Computed properties of TiRhAu (C2/c)

TiRhAu was modelled from TiRhCu (C2/c) by replacing Cu by Au.

Method
The geometry is from r2SCAN (500 eV cutoff) under symmetry constraints. Values from the hybrid HSE06, PBEsol and the machine-learned potential PET-OMat-S follow a separate relaxation.

Computing times, on virtual CPUs of a shared AMD EPYC server
Method | k-points | One run
r2SCAN | 9×9×8 | 78 s on 1 CPU
PBEsol | 9×9×8 | 66 s on 1 CPU
r2SCAN+SOC | 9×9×8 | 1.7 min on 2 CPUs
HISS | 7×7×7 | 60 s on 4 CPUs
HSE06 | 7×7×7 | 54 s on 4 CPUs
PET-OMat-S | n/a | under 1 s on 1 CPU
One run is the wall time to compute the 6-atom cell from scratch, at fixed geometry with those k-points, plus any analysis of its bands, orbitals and charges, which differs between methods.

HSE06 tends to make a metal's bands too wide and its moments too large, so a GGA is often nearer to measurement. The density of states is a broadened average over interpolated bands, and can be 20% or more from the value at the Fermi level itself.

Structure
The crystal is monoclinic (C2/c). Its primitive cell in extended XYZ format, in Å:
6
Lattice="0.8772 -2.308 -4.1266 0.8772 -2.308 4.1266 -4.9062 0.0157 0" pbc="T T T"
Ti -2.802 -2.296 -3.223
Ti -0.349 -2.304 3.223
Au -2.802 -2.296 -0.562
Au -0.349 -2.304 0.562
Rh -2.802 -2.296 2.329
Rh -0.349 -2.304 -2.329

Stability
At 0 K, r2SCAN finds no imaginary vibration at the zone centre.

Properties
Property | r2SCAN | HSE06 | PBEsol | PET-OMat-S
Formation energy (eV/atom) | −0.583 | −0.640 | −0.558 | −0.535
Volume per atom (Å³) | 15.56 | 15.44 | 15.23 | 15.84
Bulk modulus (GPa) | n/a | 198 | 201 | 172
Density of states at E_F (states/eV per atom) | 0.41 | 0.24 | 0.51 | n/a
Shear modulus (GPa) | n/a | 46 | 54 | 41
Debye temperature from elasticity (K) | n/a | 259 | 281 | 247
Highest phonon at Γ (cm⁻¹) | 240 | 247 | 241 | 223

It has no band gap in r2SCAN. It has none in HISS or HSE06 either.